Crystal record: Nd2Ni17C3 (R-3m)

The starting structure is that of Gd2Fe17C3 (R-3m), with Gd replaced by Nd, and Fe replaced by Ni.

Method
VASP relaxed the atoms and the lattice in PBE, with PBE PAW potentials (C, Ni_pv, Nd_3), a 520 eV cutoff, Gaussian smearing of 0.1 eV and 4×4×4 k-points along the computed cell's own vectors. The spins are collinear and spin–orbit coupling is left out, so no moment has an orbital part. An atom's moment is the part within a sphere round it, so the atoms' moments needn't add up to the cell's.

Computing times, on virtual CPUs of a shared Intel Xeon server
Method | k-points | Work | Runs | Total CPU time
PBE (VASP) | 4×4×4 | 1 cell of 22 atoms, relaxed | 2 | 90 min
A total includes any relaxation, mostly from another method's geometry, and further runs for band edges, spin states, other properties or references, whose cells and meshes can differ.

The 4f electrons of Nd are frozen in the core, as in Nd³⁺, so no computed moment includes theirs. By Hund's rules the free ion has 3.27 μB, from spin and orbit together, and a crystal's field can lower that. The PBE formation energy is against the pure elements, each relaxed by the same method, and has no fitted corrections. In a test on known compounds, such values lay typically 0.05 eV per atom from measured enthalpies, and over 0.18 in one case of ten. It doesn't show whether the crystal is stable against other compounds.

Structure
The crystal is trigonal (R-3m). Its 22-atom cell in fractional coordinates:
a, b, c = 6.445, 6.445, 6.445 Å; α, β, γ = 84.41°, 84.41°, 84.41°
C 0.5 0.5 0
C 0.5 0 0.5
C 0 0.5 0.5
Ni 0 0 0.5
Ni 0 0.5 0
Ni 0.5 0 0
Ni 0.2868 0.7132 0
Ni 0.7132 0 0.2868
Ni 0 0.2868 0.7132
Ni 0.2868 0 0.7132
Ni 0 0.7132 0.2868
Ni 0.7132 0.2868 0
Ni 0.3431 0.3431 0.8627
Ni 0.3431 0.8627 0.3431
Ni 0.8627 0.3431 0.3431
Ni 0.6569 0.6569 0.1373
Ni 0.6569 0.1373 0.6569
Ni 0.1373 0.6569 0.6569
Ni 0.9025 0.9025 0.9025
Ni 0.0975 0.0975 0.0975
Nd 0.6605 0.6605 0.6605
Nd 0.3395 0.3395 0.3395

Spin moments in μB, without the 4f electrons of Nd, in the same order of atoms:
PBE: 0.00 0.00 0.00 0.00 0.00 0.00 0.00 0.00 0.00 0.00 0.00 0.00 0.00 0.00 0.00 0.00 0.00 0.00 0.00 0.00 0.00 0.00

Results
Net spin moment of the 22-atom cell, without the 4f electrons of Nd: PBE gives 0.02 μB
Formation energy: PBE gives −0.078 eV/atom
Volume: PBE gives 12.00 Å³ per atom

In PBE the state given has no atom with a moment of 0.1 μB or more, and no gap or one of under 0.1 eV. Its spins started with sizes of 1.5 μB on Ni. The crystal was relaxed from a start with parallel spins. No antiparallel start was tried, and one might keep its moments. The relaxation kept the symmetry of the atoms and their starting spins. Any distortions of under 0.02 Å were then averaged out.